Relaxed structures: MnCo2Ge

In MnCo2Ge, one Ge atom in 8 was replaced by Ti, Mo or Ru. All runs used one cell of 32 atoms, in which the atoms and the lattice relaxed.

Ti substituting for Ge in MnCo2Ge (Fm-3m), 1 in 8, spin-polarized, relaxed in PBEsol:
{"group": "Fm-3m", "cell": {"a": 11.334}, "sites": [["Co", "32f", 0.1249, 0.1249, 0.1249], ["Co", "32f", 0.1251, 0.1251, 0.3749], ["Ge", "4a", 0, 0, 0], ["Ge", "24d", 0, 0.25, 0.25], ["Mn", "8c", 0.25, 0.25, 0.25], ["Mn", "24e", 0, 0, 0.2495], ["Ti", "4b", 0, 0, 0.5]]}

Ti substituting for Ge in MnCo2Ge (Fm-3m), 1 in 8, spin-polarized, relaxed in r2SCAN (doubtful):
{"group": "Fm-3m", "cell": {"a": 11.407}, "sites": [["Co", "32f", 0.1249, 0.1249, 0.1249], ["Co", "32f", 0.125, 0.125, 0.375], ["Ge", "4a", 0, 0, 0], ["Ge", "24d", 0, 0.25, 0.25], ["Mn", "8c", 0.25, 0.25, 0.25], ["Mn", "24e", 0, 0, 0.2491], ["Ti", "4b", 0, 0, 0.5]]}

Mo substituting for Ge in MnCo2Ge (Fm-3m), 1 in 8, spin-polarized, relaxed in PBEsol:
{"group": "Fm-3m", "cell": {"a": 11.358}, "sites": [["Co", "32f", 0.125, 0.125, 0.375], ["Co", "32f", 0.1251, 0.1251, 0.1251], ["Ge", "4a", 0, 0, 0], ["Ge", "24d", 0, 0.25, 0.25], ["Mn", "8c", 0.25, 0.25, 0.25], ["Mn", "24e", 0, 0, 0.2489], ["Mo", "4b", 0, 0, 0.5]]}

Mo substituting for Ge in MnCo2Ge (Fm-3m), 1 in 8, spin-polarized, relaxed in r2SCAN:
{"group": "Fm-3m", "cell": {"a": 11.433}, "sites": [["Co", "32f", 0.1245, 0.1245, 0.3755], ["Co", "32f", 0.1251, 0.1251, 0.1251], ["Ge", "4a", 0, 0, 0], ["Ge", "24d", 0, 0.25, 0.25], ["Mn", "8c", 0.25, 0.25, 0.25], ["Mn", "24e", 0, 0, 0.2479], ["Mo", "4b", 0, 0, 0.5]]}

Ru substituting for Ge in MnCo2Ge (Fm-3m), 1 in 8, spin-polarized, relaxed in PBEsol:
{"group": "Fm-3m", "cell": {"a": 11.342}, "sites": [["Co", "32f", 0.1251, 0.1251, 0.1251], ["Co", "32f", 0.1256, 0.1256, 0.3744], ["Ge", "4a", 0, 0, 0], ["Ge", "24d", 0, 0.25, 0.25], ["Mn", "8c", 0.25, 0.25, 0.25], ["Mn", "24e", 0, 0, 0.2504], ["Ru", "4b", 0, 0, 0.5]]}

Ru substituting for Ge in MnCo2Ge (Fm-3m), 1 in 8, spin-polarized, relaxed in r2SCAN:
{"group": "Fm-3m", "cell": {"a": 11.421}, "sites": [["Co", "32f", 0.1248, 0.1248, 0.3752], ["Co", "32f", 0.1253, 0.1253, 0.1253], ["Ge", "4a", 0, 0, 0], ["Ge", "24d", 0, 0.25, 0.25], ["Mn", "8c", 0.25, 0.25, 0.25], ["Mn", "24e", 0, 0, 0.2487], ["Ru", "4b", 0, 0, 0.5]]}
